Relaxed structures: BaIrGe

Films of BaIrGe with (001) faces were cut to different thicknesses. Each has the bulk's composition, and bare surfaces. Indices refer to the conventional cell of the ordered crystal (P213). The in-plane lattice was held at the bulk's, and all atoms relaxed.

BaIrGe (P213), relaxed in r2SCAN+D3(BJ)-ATM:
{"group": "P2_13", "cell": {"a": 6.734}, "sites": [["Ba", "4a", 0.1029, 0.1029, 0.1029], ["Ge", "4a", 0.0988, 0.5988, 0.9012], ["Ir", "4a", 0.159, 0.341, 0.659]]}

The (001) surface of BaIrGe (P213), 6.7 Å film, relaxed in r2SCAN:
12
Lattice="6.7587 0 0 0 6.7587 0 0 0 18.5089" pbc="T T F"
Ba 2.749 4.175 6.471
Ge 6.049 2.564 6.911
Ir 1.414 1.688 7.212
Ir 4.126 2.113 8.183
Ba 6.051 6.113 8.329
Ge 2.69 0.244 8.574
Ge 4.069 3.623 9.935
Ba 0.708 2.734 10.18
Ir 2.633 5.492 10.326
Ir 5.345 5.067 11.297
Ge 0.709 5.943 11.598
Ba 4.01 0.795 12.038

The (001) surface of BaIrGe (P213), 6.7 Å film, relaxed in PBEsol:
12
Lattice="6.7025 0 0 0 6.7025 0 0 0 18.5089" pbc="T T F"
Ba 2.719 4.16 6.53
Ge 5.99 2.549 6.902
Ir 1.411 1.686 7.216
Ir 4.079 2.069 8.171
Ba 5.985 6.088 8.368
Ge 2.646 0.205 8.572
Ge 4.056 3.556 9.936
Ba 0.718 2.736 10.141
Ir 2.624 5.42 10.338
Ir 5.292 5.037 11.292
Ge 0.713 5.9 11.607
Ba 3.984 0.809 11.979

The (001) surface of BaIrGe (P213), 6.7 Å film, relaxed in r2SCAN+D3(BJ)-ATM:
12
Lattice="6.734 0 0 0 6.734 0 0 0 18.5089" pbc="T T F"
Ba 2.739 4.17 6.465
Ge 6.032 2.56 6.902
Ir 1.416 1.676 7.202
Ir 4.115 2.105 8.179
Ba 6.033 6.088 8.333
Ge 2.683 0.236 8.572
Ge 4.051 3.603 9.937
Ba 0.701 2.721 10.176
Ir 2.619 5.472 10.33
Ir 5.318 5.043 11.307
Ge 0.702 5.927 11.607
Ba 3.995 0.803 12.044

The (001) surface of BaIrGe (P213), 10.1 Å film, relaxed in r2SCAN:
18
Lattice="6.7587 0 0 0 6.7587 0 0 0 21.86" pbc="T T F"
Ba 2.768 4.314 6.43
Ge 5.99 2.71 6.998
Ir 1.405 1.902 7.124
Ba 6.12 6.181 8.285
Ge 2.766 0.422 8.379
Ir 4.113 2.414 8.358
Ir 2.234 5.558 9.968
Ba 0.694 2.708 10.138
Ge 4.059 3.987 10.18
Ba 4.073 0.671 11.723
Ge 0.68 6.151 11.68
Ir 5.613 4.58 11.892
Ir 0.733 0.965 13.502
Ge 6.145 2.957 13.481
Ba 2.74 3.957 13.575
Ir 4.785 1.477 14.736
Ge 2.61 0.669 14.862
Ba 6.147 5.824 15.43

The (001) surface of BaIrGe (P213), 10.1 Å film, relaxed in PBEsol:
18
Lattice="6.7025 0 0 0 6.7025 0 0 0 21.86" pbc="T T F"
Ba 2.739 4.296 6.478
Ge 5.939 2.696 7.028
Ir 1.416 1.911 7.167
Ba 6.069 6.14 8.336
Ge 2.752 0.381 8.385
Ir 4.056 2.387 8.368
Ir 2.205 5.472 9.967
Ba 0.687 2.685 10.136
Ge 4.034 3.93 10.194
Ba 4.038 0.667 11.724
Ge 0.682 6.124 11.666
Ir 5.556 4.582 11.893
Ir 0.705 0.964 13.492
Ge 6.104 2.97 13.475
Ba 2.718 3.914 13.524
Ir 4.768 1.44 14.693
Ge 2.588 0.655 14.832
Ba 6.091 5.757 15.382

The (001) surface of BaIrGe (P213), 10.1 Å film, relaxed in r2SCAN+D3(BJ)-ATM:
18
Lattice="6.734 0 0 0 6.734 0 0 0 21.86" pbc="T T F"
Ba 2.756 4.309 6.425
Ge 5.97 2.705 6.999
Ir 1.407 1.896 7.124
Ba 6.094 6.155 8.292
Ge 2.758 0.413 8.381
Ir 4.097 2.404 8.361
Ir 2.223 5.53 9.97
Ba 0.689 2.691 10.139
Ge 4.044 3.964 10.185
Ba 4.056 0.676 11.721
Ge 0.677 6.137 11.675
Ir 5.59 4.571 11.89
Ir 0.73 0.963 13.499
Ge 6.125 2.954 13.479
Ba 2.727 3.946 13.568
Ir 4.774 1.471 14.736
Ge 2.603 0.662 14.861
Ba 6.123 5.791 15.435
